Crystal record: PdAu2Sn (F-43m)

PdAu2Sn was derived from AgCu2Sn (F-43m; itself made from Cu3Sn by substitution) by replacing Cu by Pd, then replacing Pd by Au, then replacing Ag by Pd.

The geometry is from PBE (GPAW, 600 eV cutoff) under symmetry constraints. Values from the machine-learned potential MACE-MPA-0 follow a separate relaxation.

Computing times, on virtual CPUs of a shared server
Method | k-points | One run
PBE (GPAW) | 10×10×10 | 1.9 min on 2 CPUs
r2SCAN (VASP) | 10×10×10 | not given
MACE-MPA-0 | n/a | under 1 s on 1 CPU
One run is the wall time to compute the 4-atom cell from scratch, at fixed geometry with those k-points, plus any analysis of its bands, orbitals and charges, which differs between methods.

A machine-learned potential finds that this structure, once disturbed, distorts and gains at least 18 meV per atom. The density of states is a broadened average over interpolated bands, and can be 20% or more from the value at the Fermi level itself. The Fermi velocity is from interpolated bands, which at times puts it 10 to 20% too low.

The crystal is cubic (F-43m). Its primitive cell in POSCAR format:
PdAu2Sn
1.0
0 3.3378 3.3378
3.3378 0 3.3378
3.3378 3.3378 0
Au Pd Sn
2 1 1
Direct
0.5 0.5 0.5
0.25 0.25 0.25
0.75 0.75 0.75
0 0 0

Formation energy (eV/atom): PBE gives −0.184, MACE-MPA-0 gives −0.192
Volume per atom (Å³): PBE gives 18.59, MACE-MPA-0 gives 18.53
Density of states at E_F (states/eV per atom): PBE gives 0.36
Mean Fermi velocity (10⁵ m/s): PBE gives 8.8

It has no band gap in PBE.

At 0 K, MACE-MPA-0 finds almost no stiffness against one strain.